Trigonal CdTiNSb from first principles

CdTiNSb was derived from HgTiNSb (P3m1; itself made from InN by substitution) by replacing Hg by Cd.

PBE: plane-wave DFT (VASP), gave the structure

Computing times, on virtual CPUs of a shared server
Method | k-points | One run
PBE (VASP) | 9×9×6 | 67 s on 1 CPU
TPSS (VASP) | 9×9×6 | 4.5 min on 1 CPU
One run is the wall time to compute the 4-atom cell from scratch, at fixed geometry with those k-points, plus any analysis of its bands, orbitals and charges, which differs between methods.

Property | PBE
Band gap (eV) | 0.44
Formation energy (eV/atom) | −0.052
Volume per atom (Å³) | 23.38
Harmonic-mean electron mass (m_e) | 0.459
Harmonic-mean hole mass (m_e) | 0.96

In PBE the gap is indirect; the valence edge is mainly Sb p and Ti d; the conduction edge is mainly Cd s and N p. The machine-learned potential SevenNet-0 has no result, as it relaxes the crystal to another structure.

The crystal is trigonal (P3m1). Its primitive cell in extended XYZ format, in Å:
4
Lattice="4.1258 0 0 -2.0629 3.5731 0 0 0 6.3433" pbc="T T T"
N 0 0 5.488
Ti 0 0 3.719
Sb 2.063 1.191 2.424
Cd 2.063 1.191 5.877

Ti has 1 N at 1.77 and 3 Sb at 2.71 Å; Cd has 3 N at 2.41 and 1 Sb at 2.89 Å.